Relaxed structures: O

The crystal structure of O was changed from C2/m to P2/c, R-3m, C2/c or P41212. The composition was held, and the atoms and the lattice relaxed within each structure's symmetry.

O (C2/m), started as C2/m, spin-polarized, relaxed in rVV10 (our DFT code):
{"group": "C2/m", "cell": {"a": 4.103, "b": 5.318, "c": 3.357, "beta": 112.76}, "sites": [["O", "4i", 0.1475, 0, 0.6459]]}

O (C2/m), started as C2/m, spin-polarized, relaxed in optB86b-vdW (VASP):
{"group": "C2/m", "cell": {"a": 4.127, "b": 5.314, "c": 3.37, "beta": 113.27}, "sites": [["O", "4i", 0.1481, 0, 0.6477]]}

O (C2/m), started as C2/m, spin-polarized, relaxed in BEEF-vdW (VASP):
{"group": "C2/m", "cell": {"a": 4.217, "b": 5.491, "c": 3.463, "beta": 114.28}, "sites": [["O", "4i", 0.1465, 0.5, 0.6459]]}

O (C2/m), started as C2/m, spin-polarized, relaxed in r2SCAN+D3(BJ) (our DFT code):
{"group": "C2/m", "cell": {"a": 4.158, "b": 5.352, "c": 3.394, "beta": 113.11}, "sites": [["O", "4i", 0.1433, 0, 0.6428]]}

O (C2/m), started as C2/m, spin-polarized, relaxed in HSE06+D3(BJ) (VASP):
{"group": "C2/m", "cell": {"a": 4.248, "b": 5.524, "c": 3.505, "beta": 114.32}, "sites": [["O", "4i", 0.1425, 0, 0.6417]]}

O (C2/m), started as C2/m, spin-polarized, relaxed in LDA (CP2K):
{"group": "C2/m", "cell": {"a": 3.954, "b": 5.034, "c": 3.199, "beta": 112.41}, "sites": [["O", "4i", 0.1511, 0, 0.6512]]}

O (Cmme), unstable to distortion according to a learned potential, relaxed in BEEF-vdW (VASP):
{"group": "Cmme", "cell": {"a": 3.141, "b": 7.968, "c": 4.266}, "sites": [["O", "8m", 0, 0.1728, 0.6772]]}

O (Cmme), unstable to distortion according to a learned potential, relaxed in HSE06+D3(BJ) (VASP) (doubtful: it relaxed to a cell whose proportions differ from the given one's by over 8%):
{"group": "Cmme", "cell": {"a": 2.982, "b": 7.933, "c": 4.243}, "sites": [["O", "8m", 0, 0.1739, 0.3309]]}

O (Cmme), unstable to distortion according to a learned potential, relaxed in LDA (CP2K):
{"group": "Cmme", "cell": {"a": 2.958, "b": 7.488, "c": 3.934}, "sites": [["O", "8m", 0, 0.1691, 0.6838]]}

O (R-3m), spin-polarized, unstable to distortion according to a learned potential, relaxed in r2SCAN+D3(BJ) (our DFT code):
{"group": "R-3m", "cell": {"a": 3.354, "c": 11.225}, "sites": [["O", "6c", 0, 0, 0.0537]]}

O (R-3m), spin-polarized, unstable to distortion according to a learned potential, relaxed in HSE06+D3(BJ) (VASP):
{"group": "R-3m", "cell": {"a": 3.48, "c": 11.14}, "sites": [["O", "6c", 0, 0, 0.0543]]}

O (R-3m), spin-polarized, unstable to distortion according to a learned potential, relaxed in LDA (CP2K):
{"group": "R-3m", "cell": {"a": 3.192, "c": 10.515}, "sites": [["O", "6c", 0, 0, 0.058]]}

O (P41212), spin-polarized, relaxed in rVV10 (our DFT code) (doubtful):
{"group": "P4_12_12", "cell": {"a": 3.963, "c": 8.972}, "sites": [["O", "8b", 0.1082, 0.1108, 0.7486]]}

O (P41212), spin-polarized, relaxed in optB86b-vdW (VASP):
{"group": "P4_12_12", "cell": {"a": 3.917, "c": 9.153}, "sites": [["O", "8b", 0.1083, 0.1144, 0.7467]]}

O (P41212), spin-polarized, relaxed in BEEF-vdW (VASP):
{"group": "P4_12_12", "cell": {"a": 4.022, "c": 9.288}, "sites": [["O", "8b", 0.1061, 0.1107, 0.7477]]}

O (P41212), spin-polarized, relaxed in r2SCAN+D3(BJ) (our DFT code):
{"group": "P4_12_12", "cell": {"a": 4.01, "c": 9.034}, "sites": [["O", "8b", 0.1054, 0.1071, 0.2488]]}

O (P41212), spin-polarized, relaxed in HSE06+D3(BJ) (VASP):
{"group": "P4_12_12", "cell": {"a": 4.052, "c": 9.381}, "sites": [["O", "8b", 0.1054, 0.1057, 0.2499]]}

O (P41212), spin-polarized, relaxed in LDA (CP2K):
{"group": "P4_12_12", "cell": {"a": 3.784, "c": 8.601}, "sites": [["O", "8b", 0.1135, 0.114, 0.7487]]}
